Relaxed structures: RuO2

In RuO2, one O atom in 16 was replaced by F or As. All runs used one cell of 24 atoms, in which the atoms and the lattice relaxed.

F substituting for O in RuO2 (P42/mnm), 1 in 16, relaxed in PBEsol (VASP):
{"group": "Imm2", "cell": {"a": 6.304, "b": 12.417, "c": 6.368}, "sites": [["F", "2a", 0, 0, 0.2003], ["O", "2a", 0, 0, 0.8155], ["O", "2b", 0, 0.5, 0.1903], ["O", "2b", 0, 0.5, 0.8031], ["O", "4d", 0, 0.2512, 0.8022], ["O", "4d", 0, 0.252, 0.1928], ["O", "8e", 0.1932, 0.1239, 0.503], ["O", "8e", 0.1943, 0.375, 0.4978], ["Ru", "2a", 0, 0, 0.5244], ["Ru", "2b", 0, 0.5, 0.4975], ["Ru", "4d", 0, 0.1305, 0.9932], ["Ru", "4d", 0, 0.2496, 0.4979], ["Ru", "4d", 0, 0.3759, 0.997]]}

As substituting for O in RuO2 (P42/mnm), 1 in 16, relaxed in PBEsol (VASP):
{"group": "Imm2", "cell": {"a": 6.336, "b": 12.367, "c": 6.643}, "sites": [["As", "2a", 0, 0, 0.2149], ["O", "2a", 0, 0, 0.8407], ["O", "2b", 0, 0.5, 0.1828], ["O", "2b", 0, 0.5, 0.7986], ["O", "4d", 0, 0.2528, 0.1998], ["O", "4d", 0, 0.2626, 0.7807], ["O", "8e", 0.1917, 0.3741, 0.4842], ["O", "8e", 0.1955, 0.1262, 0.5148], ["Ru", "2a", 0, 0, 0.5536], ["Ru", "2b", 0, 0.5, 0.4812], ["Ru", "4d", 0, 0.1384, 0.9969], ["Ru", "4d", 0, 0.2513, 0.496], ["Ru", "4d", 0, 0.3745, 0.9928]]}

As substituting for O in RuO2 (P42/mnm), 1 in 16, relaxed in r2SCAN (VASP):
{"group": "Imm2", "cell": {"a": 6.36, "b": 12.511, "c": 6.656}, "sites": [["As", "2a", 0, 0, 0.2148], ["O", "2a", 0, 0, 0.839], ["O", "2b", 0, 0.5, 0.1827], ["O", "2b", 0, 0.5, 0.7973], ["O", "4d", 0, 0.2525, 0.1976], ["O", "4d", 0, 0.2631, 0.7823], ["O", "8e", 0.192, 0.3741, 0.484], ["O", "8e", 0.1957, 0.1261, 0.5152], ["Ru", "2a", 0, 0, 0.5526], ["Ru", "2b", 0, 0.5, 0.4803], ["Ru", "4d", 0, 0.1367, 0.9991], ["Ru", "4d", 0, 0.2516, 0.4969], ["Ru", "4d", 0, 0.3754, 0.9921]]}
